Relaxed structures: HfNbC2

One point defect at a time was put into HfNbC2: C vacancy; Nb vacancy; O interstitial. The perfect cell has 28 atoms. Its lattice was held, and the atoms relaxed.

A neutral C vacancy in HfNbC2 (R-3m), 28-atom cell, relaxed in r2SCAN (VASP):
{"group": "R3", "cell": {"a": 8.505, "c": 15.802}, "sites": [["C", "3a", 0, 0, 0.2473], ["C", "9b", 0.0464, 0.8076, 0.9148], ["C", "9b", 0.0483, 0.809, 0.4187], ["C", "9b", 0.1395, 0.4272, 0.2478], ["C", "9b", 0.1419, 0.4267, 0.7519], ["Hf", "3a", 0, 0, 0.0002], ["Hf", "9b", 0.0462, 0.8022, 0.6635], ["Hf", "9b", 0.1416, 0.4292, 0.0011], ["Nb", "3a", 0, 0, 0.4989], ["Nb", "9b", 0.0446, 0.8063, 0.1658], ["Nb", "9b", 0.1296, 0.4178, 0.5034]]}

A neutral C vacancy in HfNbC2 (R-3m), 28-atom cell, relaxed in PBEsol (VASP):
{"group": "R3", "cell": {"a": 8.447, "c": 15.699}, "sites": [["C", "3a", 0, 0, 0.247], ["C", "9b", 0.046, 0.8075, 0.9145], ["C", "9b", 0.0484, 0.8091, 0.419], ["C", "9b", 0.1397, 0.4274, 0.2475], ["C", "9b", 0.1419, 0.4268, 0.7522], ["Hf", "3a", 0, 0, 0.0001], ["Hf", "9b", 0.0464, 0.8028, 0.6638], ["Hf", "9b", 0.1418, 0.429, 0.001], ["Nb", "3a", 0, 0, 0.4992], ["Nb", "9b", 0.0447, 0.8065, 0.1658], ["Nb", "9b", 0.131, 0.4183, 0.5032]]}

A neutral Nb vacancy in HfNbC2 (R-3m), 28-atom cell, relaxed in r2SCAN (VASP):
{"group": "R-3", "cell": {"a": 8.505, "c": 15.802}, "sites": [["C", "6c", 0, 0, 0.2506], ["C", "18f", 0.0442, 0.8067, 0.9141], ["C", "18f", 0.0501, 0.7979, 0.418], ["Hf", "3a", 0, 0, 0], ["Hf", "18f", 0.051, 0.8162, 0.6632], ["Nb", "18f", 0.0518, 0.8059, 0.1671]]}

A neutral Nb vacancy in HfNbC2 (R-3m), 28-atom cell, relaxed in PBEsol (VASP):
{"group": "R-3", "cell": {"a": 8.447, "c": 15.699}, "sites": [["C", "6c", 0, 0, 0.2497], ["C", "18f", 0.0453, 0.8075, 0.9139], ["C", "18f", 0.0497, 0.7992, 0.4184], ["Hf", "3a", 0, 0, 0], ["Hf", "18f", 0.0508, 0.8156, 0.6633], ["Nb", "18f", 0.0504, 0.8066, 0.167]]}

A neutral O interstitial in HfNbC2 (R-3m), 28-atom cell, relaxed in r2SCAN (VASP):
{"group": "R3", "cell": {"a": 8.505, "c": 15.802}, "sites": [["C", "3a", 0, 0, 0.3243], ["C", "3a", 0, 0, 0.8046], ["C", "9b", 0.0496, 0.812, 0.4872], ["C", "9b", 0.053, 0.7866, 0.9957], ["C", "9b", 0.1407, 0.4283, 0.3223], ["C", "9b", 0.1448, 0.4308, 0.8196], ["Hf", "3a", 0, 0, 0.5711], ["Hf", "9b", 0.0488, 0.8111, 0.2389], ["Hf", "9b", 0.1387, 0.4227, 0.5704], ["Nb", "3a", 0, 0, 0.0734], ["Nb", "9b", 0.0471, 0.8096, 0.7377], ["Nb", "9b", 0.1463, 0.4278, 0.0706], ["O", "3a", 0, 0, 0.9463]]}

A neutral O interstitial in HfNbC2 (R-3m), 28-atom cell, relaxed in PBEsol (VASP):
{"group": "R3", "cell": {"a": 8.447, "c": 15.699}, "sites": [["C", "3a", 0, 0, 0.3244], ["C", "3a", 0, 0, 0.8056], ["C", "9b", 0.0494, 0.812, 0.4866], ["C", "9b", 0.0527, 0.7883, 0.9956], ["C", "9b", 0.1416, 0.4284, 0.3228], ["C", "9b", 0.1445, 0.4309, 0.8194], ["Hf", "3a", 0, 0, 0.5713], ["Hf", "9b", 0.0484, 0.8107, 0.2387], ["Hf", "9b", 0.1379, 0.4219, 0.5704], ["Nb", "3a", 0, 0, 0.0735], ["Nb", "9b", 0.0472, 0.8094, 0.7378], ["Nb", "9b", 0.1453, 0.4284, 0.0707], ["O", "3a", 0, 0, 0.9464]]}
